Orthorhombic CdSn2O5 from first principles

CdSn2O5 was derived from ZnSn2O5 (Cmcm) by replacing Zn by Cd.

VASP relaxed the cell in PBE, with PBE PAW potentials (O, Cd, Sn_d), a 520 eV cutoff, Gaussian smearing of 0.02 eV. That geometry also served for the hybrid PBE0@PBE (GPAW). A copy was also relaxed with the machine-learned potential MACE-MPA-0.

Computing times, on virtual CPUs of a shared server
Method | k-points | One run
PBE (VASP) | 7×7×3 | not given
revTPSS (VASP) | 7×7×3 | not given
PBE0@PBE (GPAW) | 4×4×1 | 5.3 min on 6 CPUs
MACE-MPA-0 | n/a | under 1 s on 1 CPU
One run is the wall time to compute the 16-atom cell from scratch, at fixed geometry with those k-points, plus any analysis of its bands, orbitals and charges, which differs between methods.

data_CdSn2O5
_symmetry_space_group_name_H-M 'Cmcm'
_symmetry_Int_Tables_number 63
_cell_length_a 3.986
_cell_length_b 10.876
_cell_length_c 10.863
_cell_angle_alpha 90
_cell_angle_beta 90
_cell_angle_gamma 90
loop_
_atom_site_label
_atom_site_fract_x
_atom_site_fract_y
_atom_site_fract_z
O1 0 0.2012 0.25
O2 0 0.6938 0.0531
O3 0 0.0482 0.6075
Cd1 0 0.1885 0.75
Sn1 0 0.133 0.0638

Cd has 6 O at 2.17 to 2.49 Å; Sn has 6 O at 2.03 to 2.27 Å.

Band gap (eV): PBE gives 0.35, PBE0@PBE gives 2.46
Formation energy (eV/atom): PBE gives −1.448, MACE-MPA-0 gives −1.617
Volume per atom (Å³): PBE gives 14.72, MACE-MPA-0 gives 14.63
Bulk modulus (GPa): MACE-MPA-0 gives 130
Harmonic-mean electron mass (m_e): PBE gives 0.167

In PBE the gap is indirect; the valence edge is mainly O p; the conduction edge is mainly Sn s and O s.

At 0 K, MACE-MPA-0 finds no imaginary vibration in a supercell of 64 atoms.